Relaxed structures: HfNi2Sn

Films of HfNi2Sn with (110) faces were cut to different thicknesses. Each has the bulk's composition, and bare surfaces. The in-plane lattice was held at the bulk's, and all atoms relaxed.

The (110) surface of HfNi2Sn (Fm-3m), 4.4 Å film, relaxed in r2SCAN:
8
Lattice="4.4033 0 0 0 6.2272 0 0 0 15.192" pbc="T T F"
Sn 2.202 0 6.315
Hf 2.202 3.114 6.521
Ni 0 1.591 6.71
Ni 0 4.636 6.71
Ni 2.202 1.522 8.482
Ni 2.202 4.705 8.482
Hf 0 0 8.671
Sn 0 3.114 8.877

The (110) surface of HfNi2Sn (Fm-3m), 4.4 Å film, relaxed in PBEsol:
8
Lattice="4.3837 0 0 0 6.1996 0 0 0 15.192" pbc="T T F"
Sn 2.192 0 6.311
Hf 2.192 3.1 6.526
Ni 0 1.586 6.715
Ni 0 4.614 6.715
Ni 2.192 1.514 8.477
Ni 2.192 4.685 8.477
Hf 0 0 8.666
Sn 0 3.1 8.881

The (110) surface of HfNi2Sn (Fm-3m), 4.4 Å film, relaxed in r2SCAN+rVV10:
8
Lattice="4.3877 0 0 0 6.2051 0 0 0 15.192" pbc="T T F"
Sn 2.194 0 6.319
Hf 2.194 3.103 6.512
Ni 0 1.578 6.711
Ni 0 4.627 6.711
Ni 2.194 1.525 8.481
Ni 2.194 4.68 8.481
Hf 0 0 8.68
Sn 0 3.103 8.872

The (110) surface of HfNi2Sn (Fm-3m), 6.6 Å film, relaxed in r2SCAN:
12
Lattice="4.4033 0 0 0 6.2272 0 0 0 17.384" pbc="T T F"
Sn 2.202 0 6.393
Hf 2.202 3.114 6.506
Ni 0 1.597 6.611
Ni 0 4.63 6.611
Hf 0 0 8.692
Ni 2.202 1.623 8.692
Sn 0 3.114 8.692
Ni 2.202 4.605 8.692
Ni 0 1.597 10.773
Ni 0 4.63 10.773
Hf 2.202 3.114 10.878
Sn 2.202 0 10.991

The (110) surface of HfNi2Sn (Fm-3m), 6.6 Å film, relaxed in PBEsol:
12
Lattice="4.3837 0 0 0 6.1996 0 0 0 17.384" pbc="T T F"
Sn 2.192 0 6.394
Hf 2.192 3.1 6.521
Ni 0 1.581 6.614
Ni 0 4.619 6.614
Hf 0 0 8.692
Ni 2.192 1.606 8.692
Sn 0 3.1 8.692
Ni 2.192 4.594 8.692
Ni 0 1.581 10.77
Ni 0 4.619 10.77
Hf 2.192 3.1 10.863
Sn 2.192 0 10.99

The (110) surface of HfNi2Sn (Fm-3m), 6.6 Å film, relaxed in r2SCAN+rVV10:
12
Lattice="4.3877 0 0 0 6.2051 0 0 0 17.384" pbc="T T F"
Sn 2.194 0 6.398
Hf 2.194 3.103 6.504
Ni 0 1.587 6.614
Ni 0 4.618 6.614
Hf 0 0 8.692
Ni 2.194 1.617 8.692
Sn 0 3.103 8.692
Ni 2.194 4.588 8.692
Ni 0 1.587 10.77
Ni 0 4.618 10.77
Hf 2.194 3.103 10.88
Sn 2.194 0 10.986

The (110) surface of HfNi2Sn (Fm-3m), 8.8 Å film, relaxed in r2SCAN:
16
Lattice="4.4033 0 0 0 6.2272 0 0 0 19.5759" pbc="T T F"
Sn 2.202 0 6.308
Hf 2.202 3.114 6.457
Ni 0 1.612 6.678
Ni 0 4.615 6.678
Ni 2.202 1.584 8.551
Ni 2.202 4.643 8.551
Hf 0 0 8.692
Sn 0 3.114 8.782
Sn 2.202 0 10.794
Hf 2.202 3.114 10.884
Ni 0 1.53 11.025
Ni 0 4.697 11.025
Ni 2.202 1.502 12.898
Ni 2.202 4.726 12.898
Hf 0 0 13.119
Sn 0 3.114 13.268

The (110) surface of HfNi2Sn (Fm-3m), 8.8 Å film, relaxed in PBEsol:
16
Lattice="4.3837 0 0 0 6.1996 0 0 0 19.5759" pbc="T T F"
Sn 2.192 0 6.317
Hf 2.192 3.1 6.463
Ni 0 1.602 6.693
Ni 0 4.598 6.693
Ni 2.192 1.581 8.544
Ni 2.192 4.619 8.544
Hf 0 0 8.701
Sn 0 3.1 8.795
Sn 2.192 0 10.781
Hf 2.192 3.1 10.875
Ni 0 1.519 11.032
Ni 0 4.68 11.032
Ni 2.192 1.498 12.883
Ni 2.192 4.701 12.883
Hf 0 0 13.113
Sn 0 3.1 13.259

The (110) surface of HfNi2Sn (Fm-3m), 8.8 Å film, relaxed in r2SCAN+rVV10:
16
Lattice="4.3877 0 0 0 6.2051 0 0 0 19.5759" pbc="T T F"
Sn 2.194 0 6.315
Hf 2.194 3.103 6.46
Ni 0 1.599 6.685
Ni 0 4.606 6.685
Ni 2.194 1.578 8.554
Ni 2.194 4.627 8.554
Hf 0 0 8.7
Sn 0 3.103 8.782
Sn 2.194 0 10.794
Hf 2.194 3.103 10.876
Ni 0 1.525 11.021
Ni 0 4.68 11.021
Ni 2.194 1.503 12.891
Ni 2.194 4.702 12.891
Hf 0 0 13.116
Sn 0 3.103 13.261

The (110) surface of HfNi2Sn (Fm-3m), 11.0 Å film, relaxed in r2SCAN:
20
Lattice="4.4033 0 0 0 6.2272 0 0 0 21.7679" pbc="T T F"
Sn 2.202 0 6.342
Hf 2.202 3.114 6.474
Ni 0 1.614 6.634
Ni 0 4.613 6.634
Ni 2.202 1.583 8.615
Ni 2.202 4.644 8.615
Hf 0 0 8.66
Sn 0 3.114 8.732
Sn 2.202 0 10.884
Ni 0 1.544 10.884
Hf 2.202 3.114 10.884
Ni 0 4.683 10.884
Sn 0 3.114 13.036
Hf 0 0 13.108
Ni 2.202 1.583 13.152
Ni 2.202 4.644 13.152
Ni 0 1.614 15.134
Ni 0 4.613 15.134
Hf 2.202 3.114 15.294
Sn 2.202 0 15.426

The (110) surface of HfNi2Sn (Fm-3m), 11.0 Å film, relaxed in PBEsol:
20
Lattice="4.3837 0 0 0 6.1996 0 0 0 21.7679" pbc="T T F"
Sn 2.192 0 6.353
Hf 2.192 3.1 6.491
Ni 0 1.6 6.652
Ni 0 4.599 6.652
Ni 2.192 1.573 8.62
Ni 2.192 4.627 8.62
Hf 0 0 8.674
Sn 0 3.1 8.743
Sn 2.192 0 10.884
Ni 0 1.537 10.884
Hf 2.192 3.1 10.884
Ni 0 4.663 10.884
Sn 0 3.1 13.025
Hf 0 0 13.094
Ni 2.192 1.573 13.148
Ni 2.192 4.627 13.148
Ni 0 1.6 15.116
Ni 0 4.599 15.116
Hf 2.192 3.1 15.277
Sn 2.192 0 15.415

The (110) surface of HfNi2Sn (Fm-3m), 11.0 Å film, relaxed in r2SCAN+rVV10:
20
Lattice="4.3877 0 0 0 6.2051 0 0 0 21.7679" pbc="T T F"
Sn 2.194 0 6.352
Hf 2.194 3.103 6.48
Ni 0 1.601 6.645
Ni 0 4.604 6.645
Ni 2.194 1.577 8.623
Ni 2.194 4.629 8.623
Hf 0 0 8.671
Sn 0 3.103 8.736
Sn 2.194 0 10.884
Ni 0 1.542 10.884
Hf 2.194 3.103 10.884
Ni 0 4.664 10.884
Sn 0 3.103 13.032
Hf 0 0 13.097
Ni 2.194 1.577 13.145
Ni 2.194 4.629 13.145
Ni 0 1.601 15.123
Ni 0 4.604 15.123
Hf 2.194 3.103 15.287
Sn 2.194 0 15.416
